Relaxed structures from a DFT study of B on O's site in LiNbO3 (R3c)

They can include metastable forms and reference structures, such as a clean host or a free molecule. Learned potentials proposed many of the starting structures, and made any amorphous part.

A periodic cell (BLi16Nb16O47, charge +3), relaxed in DD-RSH-CAM:
80
Lattice="-5.1376 -8.8986 0 -10.2753 0 0 -5.1376 -2.9662 -9.2559" pbc="T T T"
Li -10.214 -2.999 -9.25
Li -12.807 -7.449 -9.235
Nb -17.776 -10.32 -8.64
Nb -15.363 -5.965 -8.6
Nb -12.879 -10.4 -8.491
Nb -10.306 -5.886 -8.525
Li -10.358 -8.756 -8.188
O -17.31 -8.836 -7.686
O -12.273 -8.828 -7.687
O -9.239 -7.206 -7.706
O -14.776 -4.339 -7.721
O -14.485 -10.619 -7.616
O -14.438 -7.175 -7.616
O -11.882 -6.181 -7.601
O -6.759 -6.099 -7.592
O -9.682 -4.384 -7.636
O -11.872 -2.756 -7.62
O -6.698 -2.708 -7.493
O -9.282 -10.346 -7.43
Li -15.394 -8.91 -6.884
Li -12.783 -4.481 -6.93
Li -7.807 -4.352 -6.935
Nb -7.649 -7.266 -6.362
Nb -5.12 -3.206 -6.285
B -9.489 -9.903 -6.17
Nb -12.823 -7.458 -6.182
Nb -10.316 -2.983 -6.186
O -8.828 -8.929 -5.517
O -16.042 -10.364 -5.293
O -13.898 -8.722 -5.336
O -16.45 -7.685 -5.332
O -11.242 -7.731 -5.252
O -8.374 -5.963 -5.306
O -13.445 -5.943 -5.306
O -11.315 -4.276 -5.319
O -6.184 -4.276 -5.253
O -13.815 -3.274 -5.319
O -8.691 -3.239 -5.296
Li -10.317 -5.937 -4.689
Li -15.393 -6.003 -4.599
Li -12.779 -1.611 -4.493
Li -8.004 -1.506 -4.505
Nb -15.48 -8.903 -3.902
Nb -12.858 -4.486 -3.879
Nb -7.726 -4.448 -3.865
Nb -10.281 -8.848 -3.826
O -11.912 -9.203 -3.044
O -6.809 -9.138 -3.014
O -14.843 -7.378 -3.032
O -9.627 -7.391 -2.99
O -11.848 -5.77 -2.985
O -6.753 -5.753 -2.968
O -9.386 -4.683 -2.984
O -4.212 -4.707 -2.996
O -12.262 -2.945 -3.012
O -7.144 -2.949 -2.989
O -9.294 -1.271 -2.999
O -4.153 -1.303 -3.04
Li -12.889 -7.419 -2.427
Li -10.329 -2.901 -2.402
Li -7.717 -7.433 -2.267
Li -5.137 -2.965 -2.319
Nb -5.166 -5.951 -1.63
Nb -10.242 -5.844 -1.612
Nb -7.732 -1.464 -1.562
Nb -2.592 -1.489 -1.574
O -13.479 -8.865 -0.673
O -8.301 -8.852 -0.668
O -11.275 -7.245 -0.716
O -8.696 -6.17 -0.687
O -10.925 -4.404 -0.652
O -8.735 -2.79 -0.68
O -3.624 -2.76 -0.719
O -11.246 -1.724 -0.713
O -6.112 -1.724 -0.688
O -6.124 -7.211 -0.618
O -13.85 -6.192 -0.64
O -5.74 -4.483 -0.62
Li -15.435 -8.935 -0.206
Li -2.674 -4.431 -0.115

A periodic cell (BLi16Nb16O47, charge +2, net moment 1 μB), relaxed in DD-RSH-CAM:
80
Lattice="-5.1376 -8.8986 0 -10.2753 0 0 -5.1376 -2.9662 -9.2559" pbc="T T T"
Li -12.831 -7.451 -9.22
Li -10.206 -2.996 -9.238
Nb -17.782 -10.326 -8.646
Nb -15.362 -5.984 -8.612
Nb -12.883 -10.396 -8.487
Nb -10.314 -5.881 -8.526
Li -10.351 -8.756 -8.16
O -17.321 -8.827 -7.701
O -12.266 -8.829 -7.696
O -9.266 -7.203 -7.693
O -14.73 -4.231 -7.707
O -14.497 -10.613 -7.623
O -14.413 -7.202 -7.611
O -11.888 -6.161 -7.606
O -9.683 -4.379 -7.638
O -11.874 -2.757 -7.614
O -6.816 -6.081 -7.531
O -6.722 -2.696 -7.47
O -9.294 -10.331 -7.412
Li -15.4 -8.892 -6.893
Li -12.819 -4.467 -6.943
Li -7.807 -4.365 -6.902
Nb -7.644 -7.24 -6.371
Nb -5.118 -3.215 -6.292
Nb -12.848 -7.452 -6.191
Nb -10.323 -2.98 -6.186
B -9.497 -9.892 -6.148
O -8.812 -8.926 -5.509
O -16.055 -10.368 -5.29
O -13.894 -8.727 -5.331
O -16.435 -7.686 -5.325
O -11.251 -7.72 -5.273
O -13.454 -5.939 -5.298
O -8.392 -5.941 -5.283
O -11.313 -4.277 -5.318
O -6.187 -4.311 -5.268
O -13.818 -3.272 -5.281
O -8.693 -3.226 -5.305
Li -10.312 -5.955 -4.705
Li -15.403 -6.007 -4.601
Li -12.785 -1.622 -4.476
Li -8.005 -1.517 -4.493
Nb -15.487 -8.897 -3.909
Nb -10.276 -8.86 -3.854
Nb -12.866 -4.485 -3.879
Nb -7.725 -4.46 -3.886
O -11.909 -9.191 -3.08
O -6.808 -9.142 -3.007
O -14.847 -7.375 -3.028
O -9.618 -7.395 -3.021
O -11.857 -5.786 -2.993
O -6.75 -5.751 -2.96
O -9.377 -4.683 -2.998
O -4.211 -4.706 -2.98
O -12.253 -2.952 -3.004
O -7.136 -2.94 -3.023
O -9.297 -1.264 -3.006
O -4.15 -1.302 -3.029
Li -12.901 -7.447 -2.436
Li -10.314 -2.92 -2.382
Li -7.73 -7.436 -2.262
Li -5.133 -2.956 -2.327
Nb -5.174 -5.953 -1.621
Nb -10.248 -5.854 -1.631
Nb -7.717 -1.475 -1.575
Nb -2.588 -1.496 -1.566
O -8.301 -8.866 -0.658
O -13.459 -8.844 -0.701
O -11.271 -7.255 -0.7
O -8.692 -6.184 -0.699
O -10.919 -4.43 -0.712
O -8.67 -2.772 -0.704
O -3.606 -2.776 -0.711
O -11.233 -1.718 -0.713
O -6.077 -1.72 -0.709
O -6.123 -7.226 -0.619
O -13.859 -6.185 -0.631
O -5.753 -4.485 -0.616
Li -10.263 -0.067 -0.191
Li -2.664 -4.444 -0.097

A periodic cell (BLi16Nb16O47, charge +1), relaxed in DD-RSH-CAM:
80
Lattice="-5.1376 -8.8986 0 -10.2753 0 0 -5.1376 -2.9662 -9.2559" pbc="T T T"
Li -10.254 -11.812 -9.103
Nb -17.992 -10.364 -8.521
Nb -12.83 -10.382 -8.52
Nb -15.397 -5.937 -8.523
Nb -10.275 -5.902 -8.515
O -14.471 -10.609 -7.675
O -12.219 -8.862 -7.659
O -14.383 -7.284 -7.673
O -9.263 -7.219 -7.666
O -11.888 -6.154 -7.656
O -6.737 -6.17 -7.665
O -14.739 -4.491 -7.663
O -9.632 -4.412 -7.652
O -11.817 -2.752 -7.684
O -9.299 -10.562 -7.621
O -17.346 -8.83 -7.637
O -6.694 -2.742 -7.623
Li -10.272 -8.862 -7.095
Li -15.429 -8.949 -6.979
Li -7.626 -4.434 -7.004
Li -12.835 -4.395 -6.938
Nb -7.72 -7.477 -6.252
Nb -12.949 -7.412 -6.283
Nb -10.266 -2.958 -6.238
Nb -5.114 -2.963 -6.132
O -16.033 -10.337 -5.355
O -11.24 -7.674 -5.394
O -6.252 -4.397 -5.44
O -11.262 -4.257 -5.362
O -13.664 -3.205 -5.386
O -13.908 -8.694 -5.347
O -8.749 -8.717 -5.344
O -16.408 -7.656 -5.31
O -13.456 -5.92 -5.346
O -8.377 -5.919 -5.324
O -8.669 -3.171 -5.34
Li -17.993 -10.394 -4.7
Li -10.307 -5.787 -4.655
Li -13.065 -10.376 -4.639
Li -15.405 -5.931 -4.645
Nb -7.677 -4.58 -4.073
B -5.665 -2.266 -4.109
Nb -10.421 -8.692 -3.991
Nb -15.456 -8.913 -3.913
Nb -12.844 -4.41 -3.932
O -4.667 -1.576 -3.357
O -6.736 -2.803 -3.326
O -6.846 -9.191 -3.055
O -11.767 -5.695 -3.087
O -9.249 -1.302 -3.066
O -11.978 -8.985 -3.045
O -14.856 -7.414 -3.019
O -9.595 -7.368 -3.013
O -6.682 -5.719 -3.021
O -4.156 -4.73 -3.03
O -9.248 -4.62 -3.04
O -12.279 -2.894 -3.002
Li -10.17 -3.007 -2.381
Li -7.72 -7.423 -2.274
Li -12.839 -7.304 -2.305
Li -5.047 -3.1 -2.069
Nb -5.138 -5.953 -1.591
Nb -10.248 -5.892 -1.603
Nb -7.695 -1.407 -1.592
Nb -2.453 -1.491 -1.536
O -8.324 -8.876 -0.758
O -10.864 -4.363 -0.76
O -8.668 -2.754 -0.793
O -13.455 -8.855 -0.684
O -11.281 -7.163 -0.734
O -6.143 -7.235 -0.705
O -13.786 -6.173 -0.718
O -8.636 -6.15 -0.718
O -5.727 -4.41 -0.729
O -3.574 -2.751 -0.744
O -6.082 -1.703 -0.724
O -11.18 -1.654 -0.646
Li -7.672 -4.457 -0.082
Li -10.268 -8.835 -0.026
Li -12.831 -4.438 -0.042

A periodic cell (BLi16Nb16O47, net moment 1 μB), relaxed in DD-RSH-CAM:
80
Lattice="-5.1376 -8.8986 0 -10.2753 0 0 -5.1376 -2.9662 -9.2559" pbc="T T T"
Li -5.144 -2.963 -9.111
Nb -15.405 -5.952 -8.564
Nb -18.045 -10.359 -8.505
Nb -12.854 -10.365 -8.536
Nb -10.29 -5.91 -8.523
O -6.781 -6.264 -7.766
O -14.483 -10.576 -7.67
O -12.206 -8.861 -7.67
O -14.381 -7.241 -7.678
O -9.295 -7.23 -7.658
O -14.778 -4.456 -7.703
O -9.644 -4.408 -7.671
O -11.832 -2.761 -7.682
O -9.324 -10.612 -7.576
O -17.372 -8.863 -7.624
O -11.891 -6.158 -7.628
O -6.727 -2.743 -7.591
Li -7.694 -4.533 -7.207
Li -15.405 -8.884 -6.969
Li -10.268 -8.856 -7.049
Li -12.898 -4.402 -6.918
Nb -7.741 -7.465 -6.254
Nb -10.317 -2.948 -6.263
Nb -12.852 -7.426 -6.24
Nb -5.306 -3.192 -6.099
O -6.182 -4.816 -5.701
O -8.78 -8.762 -5.376
O -13.937 -8.686 -5.383
O -11.251 -7.842 -5.354
O -8.391 -5.947 -5.365
O -11.287 -4.251 -5.379
O -8.684 -3.192 -5.374
O -16.034 -10.361 -5.324
O -16.427 -7.685 -5.316
O -13.416 -5.952 -5.309
O -13.795 -3.274 -5.284
Li -13.294 -10.315 -4.733
Li -15.351 -6.066 -4.658
Li -2.645 -1.537 -4.674
Li -10.228 -5.784 -4.559
B -6.219 -2.491 -4.255
Nb -7.546 -4.498 -4.214
Nb -15.454 -8.862 -3.896
Nb -10.241 -8.834 -3.85
Nb -12.827 -4.377 -3.923
O -6.921 -2.7 -3.154
O -11.742 -5.698 -3.086
O -6.573 -5.611 -3.083
O -9.187 -4.7 -3.086
O -9.226 -1.258 -3.069
O -6.765 -9.08 -2.989
O -14.808 -7.357 -3.041
O -9.579 -7.36 -3.027
O -4.107 -4.661 -2.955
O -12.192 -2.885 -3.021
O -4.107 -1.266 -2.998
O -11.856 -9.022 -2.945
Li -10.141 -3.023 -2.43
Li -12.74 -7.282 -2.295
Li -7.674 -7.324 -2.279
Li -4.943 -2.964 -2.125
Nb -10.211 -5.845 -1.659
Nb -5.128 -5.899 -1.592
Nb -2.532 -1.451 -1.578
Nb -7.712 -1.374 -1.563
O -11.261 -7.12 -0.757
O -10.835 -4.33 -0.8
O -8.676 -2.738 -0.772
O -13.491 -8.805 -0.679
O -8.309 -8.843 -0.69
O -6.141 -7.189 -0.727
O -13.795 -6.141 -0.678
O -8.612 -6.144 -0.72
O -5.74 -4.366 -0.728
O -3.57 -2.743 -0.709
O -11.219 -1.653 -0.669
O -6.097 -1.68 -0.695
Li -10.299 -8.788 -0.056
Li -12.794 -4.417 -0.05
Li -7.702 -4.445 -0.065

A periodic cell (BLi16Nb16O47, charge -1), relaxed in DD-RSH-CAM:
80
Lattice="-5.1376 -8.8986 0 -10.2753 0 0 -5.1376 -2.9662 -9.2559" pbc="T T T"
Li -5.132 -2.978 -9.031
Nb -15.4 -5.931 -8.553
Nb -12.852 -10.378 -8.535
Nb -18.059 -10.347 -8.529
Nb -10.296 -5.908 -8.537
O -6.782 -6.249 -7.757
O -14.498 -10.58 -7.673
O -12.211 -8.856 -7.689
O -14.386 -7.241 -7.678
O -9.289 -7.222 -7.664
O -14.77 -4.451 -7.696
O -9.642 -4.412 -7.676
O -11.847 -2.759 -7.698
O -9.33 -10.584 -7.596
O -17.375 -8.854 -7.643
O -11.889 -6.171 -7.634
O -6.759 -2.734 -7.57
Li -7.697 -4.53 -7.208
Li -10.268 -8.855 -7.056
Li -15.417 -8.885 -6.987
Li -12.94 -4.358 -6.89
Nb -10.345 -2.95 -6.284
Nb -7.743 -7.453 -6.244
Nb -12.852 -7.431 -6.244
Nb -5.346 -3.165 -5.997
O -6.186 -4.803 -5.686
O -8.775 -8.762 -5.381
O -13.934 -8.711 -5.405
O -11.255 -7.873 -5.366
O -8.368 -5.943 -5.357
O -11.314 -4.268 -5.405
O -16.051 -10.362 -5.333
O -16.413 -7.686 -5.33
O -13.429 -5.967 -5.312
O -13.748 -3.258 -5.275
O -8.766 -3.239 -5.349
Li -13.252 -10.383 -4.837
Li -2.658 -1.538 -4.666
Li -15.36 -6.079 -4.64
Li -10.184 -5.711 -4.514
Nb -7.501 -4.429 -4.216
B -6.213 -2.513 -4.244
Nb -15.437 -8.877 -3.905
Nb -10.247 -8.844 -3.851
Nb -12.827 -4.364 -3.941
O -14.804 -7.363 -3.06
O -11.729 -5.701 -3.099
O -6.569 -5.629 -3.075
O -9.198 -4.698 -3.058
O -6.93 -2.708 -3.09
O -9.219 -1.269 -3.083
O -6.746 -9.086 -2.991
O -9.577 -7.37 -3.035
O -4.092 -4.672 -2.962
O -12.169 -2.89 -3.008
O -4.069 -1.242 -2.989
O -11.84 -9.014 -2.927
Li -10.123 -3.036 -2.424
Li -12.698 -7.262 -2.268
Li -7.684 -7.313 -2.267
Li -4.937 -2.966 -2.196
Nb -10.209 -5.822 -1.673
Nb -5.152 -5.901 -1.618
Nb -2.525 -1.453 -1.583
Nb -7.705 -1.399 -1.574
O -11.269 -7.119 -0.769
O -10.844 -4.328 -0.788
O -8.683 -2.746 -0.767
O -13.486 -8.822 -0.692
O -8.304 -8.845 -0.69
O -6.145 -7.191 -0.725
O -13.796 -6.149 -0.704
O -8.619 -6.146 -0.723
O -5.739 -4.371 -0.732
O -3.57 -2.746 -0.722
O -6.095 -1.675 -0.675
O -11.217 -1.649 -0.655
Li -10.315 -8.758 -0.064
Li -7.712 -4.471 -0.058
Li -12.79 -4.42 -0.031

A periodic cell (BLi16Nb16O47, charge -3), relaxed in DD-RSH-CAM:
80
Lattice="-5.1376 -8.8986 0 -10.2753 0 0 -5.1376 -2.9662 -9.2559" pbc="T T T"
Li -12.849 -7.46 -9.238
Nb -17.891 -10.37 -8.588
Nb -15.373 -6.022 -8.59
Nb -10.272 -5.886 -8.534
Nb -12.658 -10.406 -8.356
O -6.617 -3.068 -7.881
O -9.262 -10.664 -7.762
O -12.169 -8.61 -7.799
O -14.742 -4.496 -7.789
O -9.252 -7.217 -7.691
O -6.763 -6.192 -7.696
O -9.606 -4.391 -7.651
O -11.747 -2.745 -7.688
O -14.31 -10.585 -7.588
O -17.339 -8.87 -7.649
O -14.397 -7.249 -7.643
O -11.843 -6.094 -7.621
Li -10.052 -8.943 -7.325
Li -7.628 -4.54 -6.978
Li -15.352 -8.844 -6.9
Li -12.992 -4.541 -6.891
Nb -5.24 -2.846 -6.328
Nb -12.661 -7.554 -6.171
Nb -7.701 -7.387 -6.243
Nb -10.282 -2.966 -6.209
B -11.33 -10.033 -5.785
O -16.017 -10.316 -5.371
O -8.69 -8.654 -5.359
O -13.426 -5.926 -5.38
O -8.316 -5.877 -5.374
O -6.233 -4.271 -5.358
O -13.855 -3.212 -5.374
O -13.92 -8.641 -5.308
O -16.356 -7.598 -5.338
O -11.285 -4.226 -5.342
O -8.71 -3.187 -5.272
O -11.155 -7.29 -5.154
Li -15.345 -5.883 -4.849
Li -2.713 -1.572 -4.598
Li -10.19 -5.837 -4.505
Li -7.928 -1.49 -4.481
Nb -10.435 -9.008 -4.202
Nb -12.9 -4.466 -3.974
Nb -15.44 -8.854 -3.902
Nb -7.625 -4.442 -3.936
O -9.303 -4.676 -3.061
O -12.293 -2.911 -3.113
O -4.14 -1.255 -3.09
O -11.944 -9.129 -3.005
O -6.786 -9.07 -3.04
O -14.798 -7.385 -2.981
O -9.672 -7.284 -2.974
O -6.721 -5.754 -2.978
O -11.901 -5.667 -3.001
O -4.248 -4.685 -3.049
O -7.071 -2.93 -3.011
O -9.3 -1.274 -3.041
Li -5.076 -2.904 -2.397
Li -12.773 -7.404 -2.347
Li -10.377 -3.03 -2.289
Li -7.789 -7.442 -2.23
Nb -10.137 -6.017 -1.672
Nb -2.619 -1.439 -1.655
Nb -5.13 -5.9 -1.598
Nb -7.673 -1.458 -1.611
O -10.834 -4.396 -0.773
O -8.668 -2.783 -0.754
O -3.608 -2.754 -0.757
O -11.258 -1.749 -0.84
O -13.448 -8.858 -0.739
O -8.281 -8.842 -0.688
O -11.282 -7.223 -0.721
O -8.615 -6.198 -0.654
O -13.781 -6.116 -0.713
O -5.737 -4.394 -0.71
O -6.064 -1.682 -0.693
O -6.093 -7.182 -0.619
Li -10.183 -8.851 -0.058
Li -12.766 -4.384 -0.104
Li -10.231 -0.14 -0.016

A periodic cell (BLi16Nb16O47, charge -1), relaxed in HSE06:
80
Lattice="-5.1376 -8.8986 0 -10.2753 0 0 -5.1376 -2.9662 -9.2559" pbc="T T T"
Li -5.136 -2.975 -9.035
Nb -15.401 -5.931 -8.557
Nb -18.063 -10.351 -8.525
Nb -12.858 -10.379 -8.54
Nb -10.294 -5.905 -8.536
O -6.796 -6.238 -7.759
O -14.518 -10.564 -7.68
O -12.196 -8.851 -7.697
O -14.393 -7.261 -7.684
O -9.3 -7.24 -7.665
O -14.754 -4.446 -7.693
O -9.623 -4.403 -7.678
O -11.862 -2.784 -7.7
O -9.35 -10.592 -7.571
O -17.36 -8.857 -7.644
O -11.905 -6.149 -7.636
O -6.767 -2.745 -7.556
Li -7.696 -4.527 -7.198
Li -15.422 -8.882 -6.977
Li -10.275 -8.861 -7.04
Li -12.93 -4.364 -6.89
Nb -12.857 -7.426 -6.251
Nb -10.344 -2.946 -6.283
Nb -7.742 -7.45 -6.245
Nb -5.33 -3.142 -6.007
O -6.168 -4.801 -5.691
O -8.77 -8.783 -5.383
O -13.928 -8.721 -5.404
O -11.242 -7.859 -5.38
O -8.376 -5.932 -5.368
O -11.301 -4.29 -5.405
O -16.074 -10.355 -5.334
O -16.401 -7.671 -5.33
O -13.448 -5.957 -5.314
O -13.734 -3.237 -5.278
O -8.755 -3.222 -5.342
Li -13.21 -10.375 -4.831
Li -15.355 -6.072 -4.63
Li -2.649 -1.529 -4.649
Li -10.179 -5.721 -4.526
Nb -7.486 -4.411 -4.217
B -6.181 -2.499 -4.246
Nb -15.434 -8.878 -3.904
Nb -10.252 -8.863 -3.866
Nb -12.821 -4.366 -3.941
O -14.779 -7.363 -3.052
O -11.739 -5.724 -3.101
O -6.578 -5.648 -3.075
O -9.197 -4.69 -3.061
O -6.914 -2.705 -3.082
O -9.231 -1.291 -3.079
O -6.761 -9.069 -2.993
O -9.571 -7.382 -3.041
O -4.107 -4.655 -2.964
O -12.144 -2.888 -3.007
O -4.074 -1.271 -2.987
O -11.867 -9.01 -2.945
Li -10.125 -3.035 -2.421
Li -12.717 -7.271 -2.266
Li -7.686 -7.319 -2.277
Li -4.952 -2.967 -2.195
Nb -10.211 -5.827 -1.679
Nb -5.157 -5.904 -1.614
Nb -2.526 -1.457 -1.584
Nb -7.708 -1.395 -1.573
O -11.27 -7.136 -0.764
O -10.867 -4.327 -0.794
O -8.675 -2.765 -0.766
O -13.519 -8.811 -0.696
O -8.324 -8.843 -0.692
O -6.138 -7.218 -0.721
O -13.793 -6.132 -0.694
O -8.609 -6.139 -0.727
O -5.763 -4.367 -0.731
O -3.562 -2.765 -0.716
O -6.083 -1.651 -0.675
O -11.199 -1.628 -0.657
Li -10.317 -8.765 -0.061
Li -7.711 -4.468 -0.052
Li -12.794 -4.425 -0.029

A periodic cell (BLi16Nb16O47, charge -2, net moment 1 μB), relaxed in HSE06:
80
Lattice="-5.1376 -8.8986 0 -10.2753 0 0 -5.1376 -2.9662 -9.2559" pbc="T T T"
Li -15.41 -3.079 -9.229
Nb -12.955 -10.612 -8.724
Nb -17.896 -10.392 -8.556
Nb -15.313 -6.019 -8.556
Nb -10.257 -5.938 -8.549
O -9.287 -10.653 -7.71
O -14.498 -10.618 -7.657
O -9.173 -7.221 -7.715
O -6.731 -6.154 -7.652
O -14.777 -4.437 -7.666
O -6.75 -2.874 -7.734
O -11.83 -2.832 -7.657
O -17.311 -8.883 -7.637
O -14.308 -7.268 -7.63
O -11.82 -6.38 -7.586
O -9.653 -4.439 -7.642
O -12.038 -9.236 -7.295
Li -9.796 -8.924 -7.242
Li -15.311 -8.876 -6.91
Li -7.637 -4.477 -6.931
Li -12.964 -4.512 -6.846
Nb -5.187 -2.884 -6.291
Nb -7.642 -7.337 -6.245
Nb -10.294 -2.951 -6.192
B -11.428 -9.708 -6.095
Nb -12.624 -7.597 -6.091
O -8.678 -8.625 -5.387
O -8.316 -5.833 -5.362
O -16.077 -10.327 -5.339
O -13.943 -8.697 -5.297
O -16.328 -7.58 -5.303
O -13.429 -5.928 -5.281
O -11.262 -4.268 -5.325
O -6.179 -4.201 -5.329
O -13.756 -3.201 -5.305
O -8.677 -3.15 -5.298
O -11.198 -7.231 -4.943
Li -15.374 -5.913 -4.695
Li -2.682 -1.511 -4.641
Li -10.173 -5.762 -4.499
Li -7.869 -1.461 -4.467
Nb -10.447 -9.001 -4.341
Nb -12.93 -4.506 -3.988
Nb -15.434 -8.88 -3.885
Nb -7.659 -4.423 -3.904
O -4.143 -1.306 -3.155
O -12.205 -2.905 -3.055
O -11.983 -9.173 -2.983
O -6.811 -9.063 -3.036
O -14.777 -7.386 -2.981
O -6.719 -5.774 -3.022
O -4.252 -4.677 -3.022
O -9.308 -4.631 -3.017
O -7.058 -2.928 -2.99
O -9.333 -1.324 -3.009
O -9.644 -7.284 -2.925
O -11.87 -5.636 -2.899
Li -7.775 -7.458 -2.542
Li -5.126 -2.889 -2.432
Li -12.778 -7.408 -2.338
Li -10.299 -3.016 -2.202
Nb -2.606 -1.604 -1.781
Nb -10.204 -6.028 -1.673
Nb -5.149 -5.945 -1.569
Nb -7.678 -1.392 -1.635
O -3.647 -2.812 -0.776
O -11.315 -1.694 -0.764
O -8.441 -8.887 -0.741
O -13.502 -8.835 -0.712
O -11.295 -7.265 -0.706
O -6.148 -7.258 -0.68
O -13.805 -6.122 -0.668
O -5.816 -4.455 -0.678
O -10.836 -4.391 -0.682
O -8.721 -2.756 -0.713
O -8.605 -6.109 -0.592
O -6.109 -1.724 -0.638
Li -7.743 -4.373 -0.059
Li -12.738 -4.413 -0.031
Li -5.206 -0.069 -0.031

A periodic cell (BLi16Nb16O47, charge +4, net moment 1 μB), relaxed in HSE06:
80
Lattice="-5.1376 -8.8986 0 -10.2753 0 0 -5.1376 -2.9662 -9.2559" pbc="T T T"
Nb -17.924 -10.334 -8.604
Nb -12.849 -10.331 -8.633
Nb -15.44 -6.127 -8.599
Nb -10.302 -5.918 -8.532
O -17.38 -8.814 -7.679
O -9.228 -7.179 -7.664
O -14.558 -10.659 -7.647
O -9.396 -10.474 -7.597
O -12.165 -8.93 -7.634
O -14.415 -7.341 -7.634
O -11.899 -6.239 -7.635
O -6.729 -6.09 -7.637
O -14.614 -4.57 -7.609
O -9.724 -4.399 -7.637
O -6.69 -2.932 -7.621
O -11.94 -2.743 -7.617
Li -10.249 -8.734 -7.155
Li -7.862 -4.503 -7.096
Li -12.681 -4.552 -6.968
Li -15.469 -8.926 -6.932
Nb -5.051 -3.089 -6.812
Nb -10.236 -2.825 -6.308
Nb -12.921 -7.492 -6.238
Nb -7.713 -7.406 -6.224
O -16.351 -7.615 -5.355
O -8.228 -5.789 -5.395
O -11.308 -4.276 -5.373
O -16.083 -10.296 -5.332
O -13.882 -8.77 -5.306
O -8.745 -8.685 -5.332
O -11.2 -7.857 -5.343
O -13.406 -5.971 -5.316
O -8.671 -3.158 -5.309
O -13.815 -3.101 -5.287
O -5.837 -3.402 -5.021
Li -10.188 -5.86 -4.903
Li -17.996 -10.33 -4.808
Li -15.318 -6.035 -4.577
Li -7.969 -1.493 -4.427
B -4.597 -3.118 -4.265
Nb -12.615 -4.429 -3.985
Nb -15.499 -8.874 -3.926
Nb -10.341 -8.813 -3.919
Nb -7.775 -4.362 -3.901
O -4.58 -1.772 -3.58
O -4.264 -4.237 -3.336
O -6.625 -5.633 -3.158
O -11.945 -9.133 -3.055
O -14.84 -7.305 -3.076
O -6.879 -9.142 -3.044
O -11.868 -5.797 -3.002
O -9.363 -4.722 -3.028
O -12.142 -2.932 -2.987
O -9.618 -7.476 -2.921
O -7.261 -2.869 -2.918
O -9.367 -1.212 -2.941
Li -12.947 -7.41 -2.378
Li -7.681 -7.441 -2.383
Li -10.212 -2.948 -2.362
Li -5.293 -2.903 -2.068
Nb -5.185 -5.886 -1.65
Nb -10.284 -5.958 -1.607
Nb -2.472 -1.528 -1.551
Nb -7.744 -1.453 -1.529
O -8.345 -8.893 -0.771
O -6.164 -7.183 -0.819
O -13.815 -6.091 -0.781
O -5.788 -4.359 -0.754
O -3.617 -2.763 -0.763
Li -15.424 -8.832 -0.747
O -13.534 -8.79 -0.705
O -11.304 -7.253 -0.688
O -8.716 -6.108 -0.668
O -10.95 -4.405 -0.716
O -8.747 -2.779 -0.674
O -6.104 -1.657 -0.679
O -11.187 -1.668 -0.641
Li -2.684 -4.448 -0.052
Li -7.661 -4.414 -0.034
Li -5.1 -0.033 -0.039

A periodic cell (BLi16Nb16O47, charge -1), relaxed in DD-RSH-CAM:
80
Lattice="-5.1376 -8.8986 0 -10.2753 0 0 -5.1376 -2.9662 -9.2559" pbc="T T T"
Li -5.132 -2.968 -9.058
Nb -15.402 -5.934 -8.553
Nb -12.855 -10.38 -8.536
Nb -18.054 -10.347 -8.529
Nb -10.293 -5.91 -8.533
O -6.785 -6.25 -7.751
O -14.498 -10.579 -7.673
O -12.209 -8.859 -7.683
O -14.386 -7.244 -7.676
O -9.293 -7.226 -7.662
O -14.769 -4.458 -7.691
O -9.642 -4.412 -7.675
O -11.848 -2.764 -7.695
O -9.328 -10.583 -7.602
O -17.373 -8.856 -7.638
O -11.89 -6.164 -7.631
O -6.76 -2.74 -7.575
Li -7.697 -4.532 -7.198
Li -10.267 -8.857 -7.062
Li -15.416 -8.885 -6.987
Li -12.927 -4.37 -6.896
Nb -10.342 -2.949 -6.28
Nb -7.741 -7.454 -6.247
Nb -12.855 -7.433 -6.244
Nb -5.351 -3.164 -6.003
O -6.189 -4.804 -5.69
O -8.778 -8.765 -5.381
O -13.93 -8.713 -5.396
O -11.252 -7.851 -5.361
O -8.376 -5.947 -5.357
O -11.307 -4.272 -5.4
O -16.051 -10.362 -5.329
O -16.416 -7.687 -5.324
O -13.434 -5.969 -5.311
O -13.751 -3.261 -5.27
O -8.763 -3.237 -5.349
Li -13.241 -10.373 -4.819
Li -2.646 -1.536 -4.67
Li -15.36 -6.072 -4.638
Li -10.203 -5.749 -4.54
Nb -7.505 -4.427 -4.215
B -6.208 -2.512 -4.246
Nb -15.434 -8.878 -3.902
Nb -10.245 -8.846 -3.857
Nb -12.826 -4.362 -3.94
O -14.802 -7.364 -3.052
O -11.728 -5.703 -3.1
O -6.57 -5.626 -3.078
O -9.194 -4.693 -3.054
O -6.922 -2.704 -3.099
O -9.222 -1.272 -3.079
O -6.745 -9.083 -2.985
O -9.575 -7.369 -3.043
O -4.092 -4.674 -2.958
O -12.171 -2.888 -3.007
O -4.071 -1.239 -2.982
O -11.843 -9.02 -2.933
Li -10.134 -3.029 -2.426
Li -12.716 -7.269 -2.282
Li -7.68 -7.309 -2.288
Li -4.944 -2.968 -2.196
Nb -10.21 -5.82 -1.678
Nb -5.148 -5.898 -1.613
Nb -2.527 -1.453 -1.579
Nb -7.702 -1.394 -1.571
O -11.268 -7.117 -0.768
O -10.843 -4.325 -0.788
O -8.674 -2.743 -0.761
O -13.491 -8.816 -0.694
O -8.308 -8.845 -0.685
O -6.145 -7.191 -0.725
O -13.798 -6.141 -0.701
O -8.621 -6.147 -0.723
O -5.744 -4.368 -0.73
O -3.567 -2.745 -0.714
O -6.093 -1.67 -0.676
O -11.214 -1.647 -0.655
Li -10.314 -8.761 -0.065
Li -7.713 -4.468 -0.059
Li -12.786 -4.425 -0.043
